Relaxed structures: Cd3HgS2Se2

In Cd3HgS2Se2, every Cd atom was replaced by Mg, Mn, Zn or Pb. Each began in the structure of Cd3HgS2Se2, and the atoms and the lattice relaxed within its symmetry.

Cd3HgS2Se2 (R3m), relaxed in r2SCAN (VASP):
{"group": "R3m", "cell": {"a": 4.262, "c": 41.747}, "sites": [["Cd", "3a", 0, 0, 0.0032], ["Cd", "3a", 0, 0, 0.25], ["Cd", "3a", 0, 0, 0.497], ["Hg", "3a", 0, 0, 0.7499], ["S", "3a", 0, 0, 0.436], ["S", "3a", 0, 0, 0.6881], ["Se", "3a", 0, 0, 0.1864], ["Se", "3a", 0, 0, 0.9394]]}

Mg3HgS2Se2 (R3m), relaxed in PBEsol (VASP):
{"group": "R3m", "cell": {"a": 4.144, "c": 40.377}, "sites": [["Hg", "3a", 0, 0, 0.2507], ["Mg", "3a", 0, 0, 0.5019], ["Mg", "3a", 0, 0, 0.7497], ["Mg", "3a", 0, 0, 0.9972], ["S", "3a", 0, 0, 0.3138], ["S", "3a", 0, 0, 0.5624], ["Se", "3a", 0, 0, 0.0609], ["Se", "3a", 0, 0, 0.8133]]}

Mn3HgS2Se2 (R3m), spin-polarized, relaxed in PBEsol (VASP):
{"group": "R3m", "cell": {"a": 4.077, "c": 39.856}, "sites": [["Hg", "3a", 0, 0, 0.7485], ["Mn", "3a", 0, 0, 0.0026], ["Mn", "3a", 0, 0, 0.2503], ["Mn", "3a", 0, 0, 0.4982], ["S", "3a", 0, 0, 0.4394], ["S", "3a", 0, 0, 0.6848], ["Se", "3a", 0, 0, 0.1871], ["Se", "3a", 0, 0, 0.939]]}

Zn3HgS2Se2 (R3m), relaxed in PBEsol (VASP):
{"group": "R3m", "cell": {"a": 3.976, "c": 39.179}, "sites": [["Hg", "3a", 0, 0, 0.2516], ["S", "3a", 0, 0, 0.316], ["S", "3a", 0, 0, 0.5586], ["Se", "3a", 0, 0, 0.0622], ["Se", "3a", 0, 0, 0.8121], ["Zn", "3a", 0, 0, 0.4998], ["Zn", "3a", 0, 0, 0.75], ["Zn", "3a", 0, 0, 0.9997]]}

Pb3HgS2Se2 (R3m), unstable to distortion according to a learned potential, relaxed in r2SCAN (VASP):
{"group": "R3m", "cell": {"a": 4.21, "c": 53.542}, "sites": [["Hg", "3a", 0, 0, 0.2504], ["Pb", "3a", 0, 0, 0.5092], ["Pb", "3a", 0, 0, 0.7514], ["Pb", "3a", 0, 0, 0.9936], ["S", "3a", 0, 0, 0.3027], ["S", "3a", 0, 0, 0.5717], ["Se", "3a", 0, 0, 0.0566], ["Se", "3a", 0, 0, 0.8144]]}

Pb3HgS2Se2 (R3m), unstable to distortion according to a learned potential, relaxed in PBEsol (VASP):
{"group": "R3m", "cell": {"a": 4.196, "c": 51.854}, "sites": [["Hg", "3a", 0, 0, 0.7494], ["Pb", "3a", 0, 0, 0.0057], ["Pb", "3a", 0, 0, 0.2481], ["Pb", "3a", 0, 0, 0.4905], ["S", "3a", 0, 0, 0.429], ["S", "3a", 0, 0, 0.6973], ["Se", "3a", 0, 0, 0.1863], ["Se", "3a", 0, 0, 0.9438]]}

Mg3HgS2Se2 (R3m), held on the lattice of Cd3HgS2Se2, relaxed in r2SCAN (VASP):
{"group": "R3m", "cell": {"a": 4.262, "c": 41.743}, "sites": [["Hg", "3a", 0, 0, 0.2507], ["Mg", "3a", 0, 0, 0.5017], ["Mg", "3a", 0, 0, 0.7498], ["Mg", "3a", 0, 0, 0.9978], ["S", "3a", 0, 0, 0.3138], ["S", "3a", 0, 0, 0.5618], ["Se", "3a", 0, 0, 0.0613], ["Se", "3a", 0, 0, 0.8133]]}

Mg3HgS2Se2 (R3m), held on the lattice of Cd3HgS2Se2, relaxed in PBEsol (VASP):
{"group": "R3m", "cell": {"a": 4.227, "c": 41.416}, "sites": [["Hg", "3a", 0, 0, 0.7493], ["Mg", "3a", 0, 0, 0.0028], ["Mg", "3a", 0, 0, 0.2502], ["Mg", "3a", 0, 0, 0.4979], ["S", "3a", 0, 0, 0.4375], ["S", "3a", 0, 0, 0.6867], ["Se", "3a", 0, 0, 0.1866], ["Se", "3a", 0, 0, 0.9391]]}
